Computed properties of Sn8GeSi7 (P-4)

The starting structure is that of GeSi7 (P-43m), with half of the Ge replaced by Sn and half of the Si replaced by Sn in one ordered arrangement.

How was it computed?
r2SCAN: meta-GGA DFT (VASP), gave the structure
HSE06: hybrid DFT (VASP), at the r2SCAN geometry
PBEsol: plane-wave DFT (VASP), relaxed for itself
PET-OMat-S: machine-learned potential, relaxed for itself

Computing times, on virtual CPUs of a shared Intel Xeon server
Method | k-points | One run
r2SCAN (VASP) | 4×4×2 | not given
r2SCAN (GPAW) | 4×4×2 | 10 min on 8 CPUs
PBEsol (VASP) | 4×4×2 | not given
mBEEF (VASP) | 4×4×2 | not given
HSE06 (VASP) | 2×2×1 | not given
PET-OMat-S | n/a | under 1 s on 1 CPU
One run is the wall time to compute the 16-atom cell from scratch, at fixed geometry with those k-points, plus any analysis of its bands, orbitals and charges, which differs between methods.

Where are the atoms?
The crystal is tetragonal, P-4 (No. 81), with a = 6.008 Å, c = 12.008 Å. Its sites are Si 4h (0.747, 0.221, 0.1165), 2g (1/2, 0, 0.2276), 1d (1/2, 1/2, 1/2); Ge 1a (0, 0, 0); Sn 1c (1/2, 1/2, 0), 2g (0, 1/2, 0.2307), 4h (0.281, 0.248, 0.3652), 1b (0, 0, 1/2).

What does the calculation predict?
Property | r2SCAN | HSE06 | PBEsol | PET-OMat-S
Band gap (eV) | 0.29 | 0.68 | 0.05 | n/a
Formation energy (eV/atom) | 0.133 | n/a | 0.120 | 0.133
Volume per atom (Å³) | 27.09 | n/a | 26.82 | 27.88
Bulk modulus (GPa) | n/a | n/a | n/a | 52

What is known of its stability?
At 0 K, PET-OMat-S finds no imaginary vibration in a supercell of 64 atoms. In r2SCAN it is unstable against its elements.